Relaxed structures: Ag3Cu3In2

In Ag3Cu3In2, a fraction x of the Cu atoms was replaced by Au. Every composition used one cell of 8 atoms with 3 of these sites, and the atoms and the lattice relaxed.

Ag3Cu3In2 (Pmm2), relaxed in optB88-vdW (SIESTA):
{"group": "Pmm2", "cell": {"a": 2.958, "b": 8.656, "c": 5.481}, "sites": [["Ag", "1d", 0.5, 0.5, 0.5504], ["Ag", "2g", 0, 0.2718, 0.3003], ["Cu", "1b", 0, 0.5, 0.9724], ["Cu", "2h", 0.5, 0.2658, 0.8616], ["In", "1a", 0, 0, 0.9864], ["In", "1c", 0.5, 0, 0.5003]]}

Ag3Cu2AuIn2 (Pmm2), relaxed in optB88-vdW (SIESTA):
{"group": "Pmm2", "cell": {"a": 3.021, "b": 9.067, "c": 5.234}, "sites": [["Ag", "1d", 0.5, 0.5, 0.5052], ["Ag", "2g", 0, 0.2566, 0.3307], ["Au", "1b", 0, 0.5, 0.9837], ["Cu", "2h", 0.5, 0.261, 0.8392], ["In", "1a", 0, 0, 0.9959], ["In", "1c", 0.5, 0, 0.5088]]}

Ag3CuAu2In2 (Pmm2), relaxed in optB88-vdW (SIESTA):
{"group": "Pmm2", "cell": {"a": 3.051, "b": 9.494, "c": 5.148}, "sites": [["Ag", "1d", 0.5, 0.5, 0.4706], ["Ag", "2g", 0, 0.2604, 0.3363], ["Au", "2h", 0.5, 0.2764, 0.8454], ["Cu", "1b", 0, 0.5, 0.9908], ["In", "1a", 0, 0, 0.0013], ["In", "1c", 0.5, 0, 0.5072]]}

Ag3Au3In2 (Pmm2), relaxed in PBEsol (VASP) (doubtful):
{"group": "Pmm2", "cell": {"a": 3.022, "b": 9.251, "c": 5.188}, "sites": [["Ag", "1d", 0.5, 0.5, 0.5002], ["Ag", "2g", 0, 0.2579, 0.3341], ["Au", "1b", 0, 0.5, 0.995], ["Au", "2h", 0.5, 0.2521, 0.8326], ["In", "1a", 0, 0, 0.0038], ["In", "1c", 0.5, 0, 0.5009]]}

Ag3Au3In2 (Pmm2), relaxed in optB88-vdW (SIESTA):
{"group": "Pmm2", "cell": {"a": 3.07, "b": 9.545, "c": 5.247}, "sites": [["Ag", "1d", 0.5, 0.5, 0.5001], ["Ag", "2g", 0, 0.2608, 0.3349], ["Au", "1b", 0, 0.5, 0.9964], ["Au", "2h", 0.5, 0.2549, 0.832], ["In", "1a", 0, 0, 0.0026], ["In", "1c", 0.5, 0, 0.5004]]}
